Relaxed structures: GeBiGaSe4

Hydrostatic pressure was applied to GeBiGaSe4. The atoms and the lattice relaxed at each pressure.

GeBiGaSe4 (I-4m2), at 1 GPa, relaxed in PBE:
{"group": "I-4m2", "cell": {"a": 5.684, "c": 10.811}, "sites": [["Bi", "2d", 0, 0.5, 0.75], ["Ga", "2b", 0, 0, 0.5], ["Ge", "2a", 0, 0, 0], ["Se", "4e", 0, 0, 0.2624], ["Se", "4f", 0, 0.5, 0.0152]]}

GeBiGaSe4 (I-4m2), at 2 GPa, relaxed in PBE:
{"group": "I-4m2", "cell": {"a": 5.651, "c": 10.739}, "sites": [["Bi", "2d", 0, 0.5, 0.75], ["Ga", "2b", 0, 0, 0.5], ["Ge", "2a", 0, 0, 0], ["Se", "4e", 0, 0, 0.2613], ["Se", "4f", 0, 0.5, 0.0166]]}

GeBiGaSe4 (I-4m2), at 3 GPa, relaxed in PBE:
{"group": "I-4m2", "cell": {"a": 5.621, "c": 10.675}, "sites": [["Bi", "2d", 0, 0.5, 0.75], ["Ga", "2b", 0, 0, 0.5], ["Ge", "2a", 0, 0, 0], ["Se", "4e", 0, 0, 0.2605], ["Se", "4f", 0, 0.5, 0.0179]]}

GeBiGaSe4 (I-4m2), at 4 GPa, relaxed in PBE:
{"group": "I-4m2", "cell": {"a": 5.593, "c": 10.616}, "sites": [["Bi", "2d", 0, 0.5, 0.75], ["Ga", "2b", 0, 0, 0.5], ["Ge", "2a", 0, 0, 0], ["Se", "4e", 0, 0, 0.2598], ["Se", "4f", 0, 0.5, 0.019]]}
